BaYLiSSe2 (Cmcm)

This crystal was derived from BaScCuSSe2 (Cmcm) by replacing Cu by Li, then replacing Sc by Y.

The geometry is from r2SCAN (VASP, 520 eV cutoff) under symmetry constraints. Single-point runs followed with the hybrid HSE06 (VASP). Values from PBEsol (GPAW) and the machine-learned potential SevenNet-l3i5+D3(BJ) follow a separate relaxation.

Computing times, on virtual CPUs of a shared Intel Xeon server
Method | k-points | One run
r2SCAN (VASP) | 7×7×3 | not given
r2SCAN (GPAW) | 7×7×3 | 14 min on 4 CPUs
PBEsol (GPAW) | 7×7×3 | 3.4 min on 4 CPUs
rSCAN (GPAW) | 7×7×3 | 13 min on 4 CPUs
HSE06 (VASP) | 4×4×2 | not given
SevenNet-l3i5+D3(BJ) | n/a | under 1 s on 1 CPU
One run is the wall time to compute the 12-atom cell from scratch, at fixed geometry with those k-points, plus any analysis of its bands, orbitals and charges, which differs between methods.

The formation energy's elemental references include the S8 molecule.

Property | r2SCAN | HSE06 | PBEsol | SevenNet-l3i5+D3(BJ)
Band gap (eV) | 1.97 | 2.42 | 1.36 | n/a
Formation energy (eV/atom) | −2.201 | n/a | −1.923 | −1.972
Volume per atom (Å³) | 25.41 | n/a | 24.47 | 24.80
Bulk modulus (GPa) | n/a | n/a | n/a | 48
Harmonic-mean electron mass (m_e) | 0.463 | n/a | 0.431 | n/a
Harmonic-mean hole mass (m_e) | 0.58 | n/a | 0.54 | n/a

In r2SCAN the gap is indirect; the valence edge is mainly Se p; the conduction edge is mainly Y d and Ba d.

At 0 K, SevenNet-l3i5+D3(BJ) finds no imaginary vibration in a supercell of 48 atoms.

The crystal is orthorhombic, Cmcm (No. 63), with a = 4.217 Å, b = 13.888 Å, c = 10.412 Å. Its sites are S 4c (0, 0.0626, 1/4); Y 4a (0, 0, 0); Li 4c (0, 0.4729, 1/4); Se 8f (0, 0.3654, 0.0576); Ba 4c (0, 0.7376, 1/4).